Relaxed structures: NbVS2Se2

In NbVS2Se2 at 1.5 GPa, every Nb atom was replaced by W or Re. Each began in the structure of NbVS2Se2, and the atoms and the lattice relaxed at 1.5 GPa within its symmetry.

NbVS2Se2 (P3m1), at 1.5 GPa, spin-polarized, relaxed in PBE+D3(BJ) (GPAW):
{"group": "P3m1", "cell": {"a": 3.282, "c": 11.828}, "sites": [["Nb", "1b", "1/3", "2/3", 0.7627], ["S", "1a", 0, 0, 0.8926], ["S", "1b", "1/3", "2/3", 0.1189], ["Se", "1a", 0, 0, 0.6152], ["Se", "1b", "1/3", "2/3", 0.3744], ["V", "1a", 0, 0, 0.2361]]}

WVS2Se2 (P3m1), at 1.5 GPa, spin-polarized, relaxed in PBE+D3(BJ) (GPAW):
{"group": "P3m1", "cell": {"a": 3.199, "c": 12.021}, "sites": [["S", "1a", 0, 0, 0.8895], ["S", "1b", "1/3", "2/3", 0.119], ["Se", "1a", 0, 0, 0.618], ["Se", "1b", "1/3", "2/3", 0.3749], ["V", "1a", 0, 0, 0.2371], ["W", "1b", "1/3", "2/3", 0.7615]]}

ReVS2Se2 (P3m1), at 1.5 GPa, relaxed in PBE+D3(BJ) (GPAW):
{"group": "P3m1", "cell": {"a": 3.176, "c": 11.697}, "sites": [["Re", "1b", "1/3", "2/3", 0.7616], ["S", "1a", 0, 0, 0.8905], ["S", "1b", "1/3", "2/3", 0.1176], ["Se", "1a", 0, 0, 0.611], ["Se", "1b", "1/3", "2/3", 0.3794], ["V", "1a", 0, 0, 0.2399]]}
